Relaxed structures: ScTaPt2Ga2

In ScTaPt2Ga2, every Pt atom was replaced by Ni, Pd or Ag. Each began in the structure of ScTaPt2Ga2, and the atoms and the lattice relaxed within its symmetry.

ScTaPt2Ga2 (Pmc21), relaxed in PBEsol (VASP):
{"group": "Pmc2_1", "cell": {"a": 4.038, "b": 7.611, "c": 6.285}, "sites": [["Ga", "2a", 0, 0.1285, 0.7566], ["Ga", "2b", 0.5, 0.3618, 0.2427], ["Pt", "2a", 0, 0.1866, 0.1559], ["Pt", "2b", 0.5, 0.3147, 0.8367], ["Sc", "2a", 0, 0.4396, 0.5331], ["Ta", "2b", 0.5, 0.0487, 0.4749]]}

ScTaNi2Ga2 (Pmc21), relaxed in PBEsol (VASP):
{"group": "Pmc2_1", "cell": {"a": 4.124, "b": 7.12, "c": 5.938}, "sites": [["Ga", "2a", 0, 0.1605, 0.7874], ["Ga", "2b", 0.5, 0.3324, 0.2211], ["Ni", "2a", 0, 0.1641, 0.2031], ["Ni", "2b", 0.5, 0.3298, 0.7755], ["Sc", "2a", 0, 0.4663, 0.4959], ["Ta", "2b", 0.5, 0.0167, 0.517]]}

ScTaPd2Ga2 (Pmc21), relaxed in PBEsol (VASP):
{"group": "Pmc2_1", "cell": {"a": 4.05, "b": 7.635, "c": 6.239}, "sites": [["Ga", "2a", 0, 0.1259, 0.7504], ["Ga", "2b", 0.5, 0.3544, 0.251], ["Pd", "2a", 0, 0.1898, 0.1476], ["Pd", "2b", 0.5, 0.3168, 0.8383], ["Sc", "2a", 0, 0.4415, 0.5373], ["Ta", "2b", 0.5, 0.0388, 0.4753]]}

ScTaAg2Ga2 (Pmc21), relaxed in PBEsol (VASP):
{"group": "Pmc2_1", "cell": {"a": 3.996, "b": 7.862, "c": 6.457}, "sites": [["Ag", "2a", 0, 0.1991, 0.1391], ["Ag", "2b", 0.5, 0.3094, 0.8504], ["Ga", "2a", 0, 0.1069, 0.744], ["Ga", "2b", 0.5, 0.3669, 0.2627], ["Sc", "2a", 0, 0.4215, 0.5413], ["Ta", "2b", 0.5, 0.063, 0.4626]]}

ScTaNi2Ga2 (Pmc21), held on the lattice of ScTaPt2Ga2, relaxed in r2SCAN (VASP):
{"group": "Pmc2_1", "cell": {"a": 4.06, "b": 7.645, "c": 6.337}, "sites": [["Ga", "2a", 0, 0.1581, 0.7961], ["Ga", "2b", 0.5, 0.3255, 0.2152], ["Ni", "2a", 0, 0.1501, 0.1849], ["Ni", "2b", 0.5, 0.3342, 0.7781], ["Sc", "2a", 0, 0.4572, 0.503], ["Ta", "2b", 0.5, 0.0217, 0.5227]]}

ScTaNi2Ga2 (Pmc21), held on the lattice of ScTaPt2Ga2, relaxed in PBEsol (VASP):
{"group": "Pmc2_1", "cell": {"a": 4.043, "b": 7.611, "c": 6.28}, "sites": [["Ga", "2a", 0, 0.1605, 0.796], ["Ga", "2b", 0.5, 0.3254, 0.2139], ["Ni", "2a", 0, 0.1494, 0.1904], ["Ni", "2b", 0.5, 0.3373, 0.7767], ["Sc", "2a", 0, 0.4578, 0.5013], ["Ta", "2b", 0.5, 0.0218, 0.5216]]}
